Relaxed structures: MnMoO4

Films of MnMoO4 with (001) faces were cut to different thicknesses. Each has the bulk's composition, and bare surfaces. Indices refer to the conventional cell of the ordered crystal (P2/c). The in-plane lattice was held at the bulk's, and all atoms relaxed.

MnMoO4 (P2/c), spin-polarized, not the ground state, relaxed in LDA:
{"group": "P2/c", "cell": {"a": 4.454, "b": 5.41, "c": 4.741, "beta": 91.07}, "sites": [["Mn", "2e", 0, 0.1283, 0.75], ["Mo", "2f", 0.5, 0.3698, 0.25], ["O", "4g", 0.2312, 0.125, 0.0809], ["O", "4g", 0.247, 0.364, 0.5958]]}

The (001) surface of MnMoO4 (P2/c), 4.7 Å film, spin-polarized, not the ground state, relaxed in LDA:
12
Lattice="4.4559 0 0 0 5.4065 0 0 0 16.975" pbc="T T F"
O 1.207 0.481 6.495
O 1.021 3.193 6.572
Mn 0.093 4.669 7.235
Mo 1.964 1.875 7.388
O 3.467 0.757 7.804
O 3.224 3.486 7.92
O 1.145 1.92 9.055
O 0.902 4.649 9.171
Mo 2.405 3.531 9.587
Mn 4.276 0.737 9.74
O 3.348 2.214 10.402
O 3.162 4.926 10.48

The (001) surface of MnMoO4 (P2/c), 7.1 Å film, spin-polarized, not the ground state, relaxed in LDA:
18
Lattice="4.4559 0 0 0 5.4065 0 0 0 19.3455" pbc="T T F"
O 1.228 0.551 6.566
O 0.983 3.247 6.552
Mn 0.028 4.712 7.247
Mo 1.983 2 7.372
O 3.221 3.511 7.948
O 3.466 0.751 7.999
O 1.043 2 8.975
O 0.99 4.792 8.969
Mn 4.391 0.719 9.673
Mo 2.163 3.537 9.673
O 3.282 2 10.371
O 3.336 4.792 10.376
O 0.86 0.751 11.347
O 1.105 3.511 11.397
Mo 2.343 2 11.973
Mn 4.298 4.712 12.098
O 3.097 0.551 12.779
O 3.342 3.247 12.793

The (001) surface of MnMoO4 (P2/c), 9.5 Å film, spin-polarized, not the ground state, relaxed in LDA:
24
Lattice="4.4559 0 0 0 5.4065 0 0 0 21.7159" pbc="T T F"
O 1.181 0.585 6.535
O 1.028 3.303 6.532
Mn 0.05 4.754 7.232
Mo 1.973 2.02 7.365
O 3.267 3.526 7.941
O 3.426 0.754 7.992
O 0.974 2.028 8.94
O 1.014 4.8 8.999
Mo 2.206 3.492 9.556
Mn 4.325 0.728 9.68
O 3.161 2.009 10.39
O 3.4 4.728 10.455
O 0.882 0.678 11.261
O 1.121 3.397 11.326
Mn 4.413 4.679 12.035
Mo 2.076 1.914 12.16
O 3.268 0.607 12.717
O 3.308 3.378 12.776
O 0.856 4.652 13.724
O 1.015 1.88 13.775
Mo 2.309 3.386 14.351
Mn 4.232 0.652 14.484
O 3.254 2.103 15.184
O 3.101 4.821 15.181
